Orthorhombic Zn2Cd3Se3S2 from first principles

Zn2Cd3Se3S2 was derived from Pb2Cd3S5 (Imm2; itself made from CdS by substitution) by replacing Pb by Zn, then replacing 60% of the S by Se in an ordered pattern.

Structure relaxed by HSE06 in the program VASP. Also run on that structure: G0W0@HSE06 (VASP).

Computing times, on virtual CPUs of a shared AMD EPYC server
Method | k-points | One run
HSE06 (VASP) | 3×3×3 | 6.1 min on 16 CPUs
r2SCAN (VASP) | 7×7×7 | 3.3 min on 16 CPUs
SCAN (VASP) | 7×7×7 | 7.1 min on 8 CPUs
r2SCAN-L (VASP) | 7×7×7 | 2.8 min on 8 CPUs
G0W0@HSE06 (VASP) | 2×2×2 | 29 min on 16 CPUs
evGW0@r2SCAN (VASP) | 2×2×2 | 16 min on 16 CPUs
One run is the wall time to compute the 10-atom cell from scratch, at fixed geometry with those k-points, plus any analysis of its bands, orbitals and charges, which differs between methods. Semilocal runs correct the energies, forces and stresses of HSE06 (VASP) for a coarse k-mesh, and a single run's time leaves them out.

The G0W0@HSE06 gap is rough, as its basis and k-mesh aren't fully converged. The formation energy's elemental references include the S8 molecule. The HSE06 k-mesh is coarse, which can put its gap about 0.1 eV off.

The crystal is orthorhombic (Imm2). Its primitive cell in fractional coordinates:
a, b, c = 4.101, 5.884, 10.998 Å; α, β, γ = 74.48°, 100.75°, 90°
S 0.4022 0.3227 0.8043
S 0.5978 0.127 0.1957
Se 0 0.7718 0
Se 0.1938 0.5751 0.3877
Se 0.8062 0.9628 0.6123
Cd 0.6948 0.2938 0.3897
Cd 0.3052 0.6834 0.6103
Cd 0.5 0.489 0
Zn 0.0976 0.9147 0.1951
Zn 0.9024 0.1098 0.8049

At 0 K, the machine-learned potential MACE-MPA-0 finds no imaginary vibration in a supercell of 80 atoms. Its HSE06 energy of mixing from Zn2Cd3S5 and Zn2Cd3Se5 in the Imm2 structure is +10 meV/atom.

Property | Method and value
Band gap (eV) | HSE06 gives 1.83, G0W0@HSE06 gives 2.17
Formation energy (eV/atom) | HSE06 gives −0.789
Volume per atom (Å³) | HSE06 gives 25.09

In HSE06 the gap is direct; the valence edge is mainly Se p; the conduction edge is mainly Cd s, Se s and Zn s. The self-consistent evGW0@r2SCAN in the program VASP gives a band gap of 1.97 eV. Local-orbital LDA in the program SIESTA disagrees on the band gap, giving 0.70 eV. PBEsol in the program VASP disagrees on the band gap, giving 0.74 eV.